Ti4Mo2CN (P-3m1)

The starting structure is that of Ti4Al2CN (P-3m1), with Al replaced by Mo.

Quantum ESPRESSO relaxed the cell in PBE, with GBRV 1.5 ultrasoft PBE pseudopotentials, cutoffs of 40 Ry for the orbitals and 320 Ry for the density, and Gaussian smearing of 0.1 eV. A copy was also relaxed with the machine-learned potential PET-MAD-S 1.6 and r2SCAN (VASP).

Computing times, on virtual CPUs of a shared server
Method | k-points | One run
PBE (Quantum ESPRESSO) | 14×14×3 | 2.3 min on 8 CPUs
r2SCAN (VASP) | 14×14×3 | not given
PET-MAD-S 1.6 | n/a | under 1 s on 1 CPU
One run is the wall time to compute the 8-atom cell from scratch, at fixed geometry with those k-points, plus any analysis of its bands, orbitals and charges, which differs between methods.

A machine-learned potential finds that this structure, once disturbed, distorts and gains at least 40 meV per atom. The density of states is a broadened average over interpolated bands, and can be 20% or more from the value at the Fermi level itself. The formation energy's elemental references include diamond-cubic C. The k-mesh alone can make changes of about 3% in the density of states, so its trend here is hardly resolved.

The crystal is trigonal, P-3m1 (No. 164), with a = 2.937 Å, c = 14.320 Å. Its sites are C 1a (0, 0, 0); N 1b (0, 0, 1/2); Ti 2d (2/3, 1/3, 0.4159), 2d (2/3, 1/3, 0.0857); Mo 2d (1/3, 2/3, 0.2518).

Property | Method and value
Formation energy (eV/atom) | PBE gives −0.611, PET-MAD-S 1.6 gives −0.722
Volume per atom (Å³) | PBE gives 13.37, PET-MAD-S 1.6 gives 13.29, r2SCAN gives 13.32
Density of states at E_F (states/eV per atom) | PBE gives 0.91, r2SCAN gives 0.83

It has no band gap in PBE, and the states at the Fermi level are mainly Ti d and Mo d.

At 0 K, PET-MAD-S 1.6 finds it unstable, with imaginary vibration at the zone centre (down to 48i cm⁻¹).